Relaxed structures: TaW3Mo2

In TaW3Mo2, every Mo atom was replaced by Nb or Ru. Each began in the structure of TaW3Mo2, and the atoms and the lattice relaxed within its symmetry.

TaW3Mo2 (Cmm2), relaxed in PBEsol (our DFT code):
{"group": "Cmm2", "cell": {"a": 3.161, "b": 4.488, "c": 13.388}, "sites": [["Mo", "2a", 0, 0, 0.9995], ["Mo", "2b", 0, 0.5, 0.162], ["Ta", "2a", 0, 0, 0.3319], ["W", "2a", 0, 0, 0.6686], ["W", "2b", 0, 0.5, 0.5036], ["W", "2b", 0, 0.5, 0.8345]]}

TaW3Mo2 (Cmm2), relaxed in SOGGA (VASP):
{"group": "Cmm2", "cell": {"a": 3.157, "b": 4.481, "c": 13.369}, "sites": [["Mo", "2a", 0, 0, 0.9995], ["Mo", "2b", 0, 0.5, 0.1619], ["Ta", "2a", 0, 0, 0.3318], ["W", "2a", 0, 0, 0.6686], ["W", "2b", 0, 0.5, 0.5035], ["W", "2b", 0, 0.5, 0.8346]]}

TaW3Mo2 (Cmm2), relaxed in r2SCAN+SOC (our DFT code):
{"group": "Cmm2", "cell": {"a": 3.178, "b": 4.517, "c": 13.46}, "sites": [["Mo", "2a", 0, 0, 0.9992], ["Mo", "2b", 0, 0.5, 0.162], ["Ta", "2a", 0, 0, 0.3321], ["W", "2a", 0, 0, 0.6686], ["W", "2b", 0, 0.5, 0.5038], ["W", "2b", 0, 0.5, 0.8342]]}

TaW3Mo2 (Cmm2), relaxed in HSE06 (our DFT code):
{"group": "Cmm2", "cell": {"a": 3.172, "b": 4.517, "c": 13.399}, "sites": [["Mo", "2a", 0, 0, 0.9991], ["Mo", "2b", 0, 0.5, 0.1609], ["Ta", "2a", 0, 0, 0.3315], ["W", "2a", 0, 0, 0.6693], ["W", "2b", 0, 0.5, 0.5043], ["W", "2b", 0, 0.5, 0.8349]]}

TaW3Mo2 (Cmm2), relaxed in HISS (our DFT code):
{"group": "Cmm2", "cell": {"a": 3.164, "b": 4.51, "c": 13.371}, "sites": [["Mo", "2a", 0, 0, 0.9991], ["Mo", "2b", 0, 0.5, 0.1609], ["Ta", "2a", 0, 0, 0.3315], ["W", "2a", 0, 0, 0.6693], ["W", "2b", 0, 0.5, 0.5044], ["W", "2b", 0, 0.5, 0.8349]]}

TaW3Mo2 (Cmm2), relaxed in LDA (SIESTA):
{"group": "Cmm2", "cell": {"a": 3.144, "b": 4.46, "c": 13.316}, "sites": [["Mo", "2a", 0, 0, 0.9994], ["Mo", "2b", 0, 0.5, 0.1627], ["Ta", "2a", 0, 0, 0.3323], ["W", "2a", 0, 0, 0.6682], ["W", "2b", 0, 0.5, 0.5032], ["W", "2b", 0, 0.5, 0.8342]]}

TaW3Nb2 (Cmm2), relaxed in PBEsol (our DFT code):
{"group": "Cmm2", "cell": {"a": 3.19, "b": 4.537, "c": 13.702}, "sites": [["Nb", "2a", 0, 0, 0.9918], ["Nb", "2b", 0, 0.5, 0.1672], ["Ta", "2a", 0, 0, 0.3416], ["W", "2a", 0, 0, 0.6665], ["W", "2b", 0, 0.5, 0.5071], ["W", "2b", 0, 0.5, 0.8258]]}

TaW3Nb2 (Cmm2), relaxed in SOGGA (VASP):
{"group": "Cmm2", "cell": {"a": 3.186, "b": 4.531, "c": 13.662}, "sites": [["Nb", "2a", 0, 0, 0.9922], ["Nb", "2b", 0, 0.5, 0.167], ["Ta", "2a", 0, 0, 0.3411], ["W", "2a", 0, 0, 0.6666], ["W", "2b", 0, 0.5, 0.5068], ["W", "2b", 0, 0.5, 0.8262]]}

TaW3Nb2 (Cmm2), relaxed in r2SCAN+SOC (our DFT code):
{"group": "Cmm2", "cell": {"a": 3.212, "b": 4.559, "c": 13.823}, "sites": [["Nb", "2a", 0, 0, 0.9909], ["Nb", "2b", 0, 0.5, 0.1678], ["Ta", "2a", 0, 0, 0.3426], ["W", "2a", 0, 0, 0.6663], ["W", "2b", 0, 0.5, 0.5074], ["W", "2b", 0, 0.5, 0.8249]]}

TaW3Nb2 (Cmm2), relaxed in HSE06 (our DFT code):
{"group": "Cmm2", "cell": {"a": 3.195, "b": 4.568, "c": 13.778}, "sites": [["Nb", "2a", 0, 0, 0.9909], ["Nb", "2b", 0, 0.5, 0.1675], ["Ta", "2a", 0, 0, 0.3421], ["W", "2a", 0, 0, 0.6666], ["W", "2b", 0, 0.5, 0.5075], ["W", "2b", 0, 0.5, 0.8254]]}

TaW3Nb2 (Cmm2), relaxed in HISS (our DFT code):
{"group": "Cmm2", "cell": {"a": 3.19, "b": 4.563, "c": 13.765}, "sites": [["Nb", "2a", 0, 0, 0.9903], ["Nb", "2b", 0, 0.5, 0.1679], ["Ta", "2a", 0, 0, 0.3427], ["W", "2a", 0, 0, 0.6665], ["W", "2b", 0, 0.5, 0.5077], ["W", "2b", 0, 0.5, 0.8249]]}

TaW3Nb2 (Cmm2), relaxed in LDA (SIESTA):
{"group": "Cmm2", "cell": {"a": 3.17, "b": 4.507, "c": 13.61}, "sites": [["Nb", "2a", 0, 0, 0.992], ["Nb", "2b", 0, 0.5, 0.1676], ["Ta", "2a", 0, 0, 0.3416], ["W", "2a", 0, 0, 0.6663], ["W", "2b", 0, 0.5, 0.5066], ["W", "2b", 0, 0.5, 0.8258]]}

TaW3Ru2 (Cmm2), unstable to distortion according to a learned potential, relaxed in PBEsol (our DFT code):
{"group": "Cmm2", "cell": {"a": 3.295, "b": 4.326, "c": 12.874}, "sites": [["Ru", "2a", 0, 0, 0.0048], ["Ru", "2b", 0, 0.5, 0.1559], ["Ta", "2a", 0, 0, 0.3219], ["W", "2a", 0, 0, 0.6728], ["W", "2b", 0, 0.5, 0.4997], ["W", "2b", 0, 0.5, 0.8449]]}

TaW3Ru2 (Cmm2), unstable to distortion according to a learned potential, relaxed in SOGGA (VASP):
{"group": "Cmm2", "cell": {"a": 3.3, "b": 4.31, "c": 12.838}, "sites": [["Ru", "2a", 0, 0, 0.0056], ["Ru", "2b", 0, 0.5, 0.1552], ["Ta", "2a", 0, 0, 0.3215], ["W", "2a", 0, 0, 0.6729], ["W", "2b", 0, 0.5, 0.4996], ["W", "2b", 0, 0.5, 0.8452]]}

TaW3Ru2 (Cmm2), unstable to distortion according to a learned potential, relaxed in r2SCAN+SOC (our DFT code):
{"group": "Cmm2", "cell": {"a": 3.283, "b": 4.375, "c": 12.962}, "sites": [["Ru", "2a", 0, 0, 0.0036], ["Ru", "2b", 0, 0.5, 0.1573], ["Ta", "2a", 0, 0, 0.3223], ["W", "2a", 0, 0, 0.6726], ["W", "2b", 0, 0.5, 0.4999], ["W", "2b", 0, 0.5, 0.8442]]}

TaW3Ru2 (Cmm2), unstable to distortion according to a learned potential, relaxed in HSE06 (our DFT code):
{"group": "Cmm2", "cell": {"a": 3.323, "b": 4.313, "c": 12.868}, "sites": [["Ru", "2a", 0, 0, 0.0069], ["Ru", "2b", 0, 0.5, 0.1532], ["Ta", "2a", 0, 0, 0.3203], ["W", "2a", 0, 0, 0.6736], ["W", "2b", 0, 0.5, 0.4995], ["W", "2b", 0, 0.5, 0.8465]]}

TaW3Ru2 (Cmm2), unstable to distortion according to a learned potential, relaxed in HISS (our DFT code):
{"group": "Cmm2", "cell": {"a": 3.228, "b": 4.365, "c": 13.001}, "sites": [["Ru", "2a", 0, 0, 0.0023], ["Ru", "2b", 0, 0.5, 0.1583], ["Ta", "2a", 0, 0, 0.322], ["W", "2a", 0, 0, 0.6726], ["W", "2b", 0, 0.5, 0.5004], ["W", "2b", 0, 0.5, 0.8445]]}

TaW3Ru2 (Cmm2), unstable to distortion according to a learned potential, relaxed in LDA (SIESTA):
{"group": "Cmm2", "cell": {"a": 3.253, "b": 4.318, "c": 12.844}, "sites": [["Ru", "2a", 0, 0, 0.0041], ["Ru", "2b", 0, 0.5, 0.1576], ["Ta", "2a", 0, 0, 0.3226], ["W", "2a", 0, 0, 0.6722], ["W", "2b", 0, 0.5, 0.4996], ["W", "2b", 0, 0.5, 0.844]]}

TaW3Nb2 (Cmm2), held on the lattice of TaW3Mo2, relaxed in r2SCAN (our DFT code):
{"group": "Cmm2", "cell": {"a": 3.179, "b": 4.514, "c": 13.461}, "sites": [["Nb", "2a", 0, 0, 0.9933], ["Nb", "2b", 0, 0.5, 0.1672], ["Ta", "2a", 0, 0, 0.3402], ["W", "2a", 0, 0, 0.6666], ["W", "2b", 0, 0.5, 0.5061], ["W", "2b", 0, 0.5, 0.8267]]}

TaW3Nb2 (Cmm2), held on the lattice of TaW3Mo2, relaxed in PBEsol (our DFT code):
{"group": "Cmm2", "cell": {"a": 3.161, "b": 4.488, "c": 13.388}, "sites": [["Nb", "2a", 0, 0, 0.9937], ["Nb", "2b", 0, 0.5, 0.1667], ["Ta", "2a", 0, 0, 0.3397], ["W", "2a", 0, 0, 0.6667], ["W", "2b", 0, 0.5, 0.5058], ["W", "2b", 0, 0.5, 0.8274]]}

TaW3Nb2 (Cmm2), held on the lattice of TaW3Mo2, relaxed in SOGGA (VASP):
{"group": "Cmm2", "cell": {"a": 3.157, "b": 4.481, "c": 13.369}, "sites": [["Nb", "2a", 0, 0, 0.9941], ["Nb", "2b", 0, 0.5, 0.1665], ["Ta", "2a", 0, 0, 0.3393], ["W", "2a", 0, 0, 0.6668], ["W", "2b", 0, 0.5, 0.5056], ["W", "2b", 0, 0.5, 0.8277]]}

TaW3Nb2 (Cmm2), held on the lattice of TaW3Mo2, relaxed in r2SCAN+SOC (our DFT code):
{"group": "Cmm2", "cell": {"a": 3.178, "b": 4.517, "c": 13.46}, "sites": [["Nb", "2a", 0, 0, 0.9933], ["Nb", "2b", 0, 0.5, 0.1672], ["Ta", "2a", 0, 0, 0.3402], ["W", "2a", 0, 0, 0.6665], ["W", "2b", 0, 0.5, 0.506], ["W", "2b", 0, 0.5, 0.8267]]}

TaW3Nb2 (Cmm2), held on the lattice of TaW3Mo2, relaxed in HSE06 (our DFT code):
{"group": "Cmm2", "cell": {"a": 3.172, "b": 4.517, "c": 13.398}, "sites": [["Nb", "2a", 0, 0, 0.9936], ["Nb", "2b", 0, 0.5, 0.1669], ["Ta", "2a", 0, 0, 0.3394], ["W", "2a", 0, 0, 0.6668], ["W", "2b", 0, 0.5, 0.506], ["W", "2b", 0, 0.5, 0.8273]]}

TaW3Nb2 (Cmm2), held on the lattice of TaW3Mo2, relaxed in HISS (our DFT code):
{"group": "Cmm2", "cell": {"a": 3.164, "b": 4.51, "c": 13.37}, "sites": [["Nb", "2a", 0, 0, 0.9933], ["Nb", "2b", 0, 0.5, 0.1669], ["Ta", "2a", 0, 0, 0.3397], ["W", "2a", 0, 0, 0.6668], ["W", "2b", 0, 0.5, 0.5063], ["W", "2b", 0, 0.5, 0.827]]}

TaW3Nb2 (Cmm2), held on the lattice of TaW3Mo2, relaxed in LDA (SIESTA):
{"group": "Cmm2", "cell": {"a": 3.144, "b": 4.46, "c": 13.316}, "sites": [["Nb", "2a", 0, 0, 0.9938], ["Nb", "2b", 0, 0.5, 0.1672], ["Ta", "2a", 0, 0, 0.3398], ["W", "2a", 0, 0, 0.6665], ["W", "2b", 0, 0.5, 0.5054], ["W", "2b", 0, 0.5, 0.8273]]}
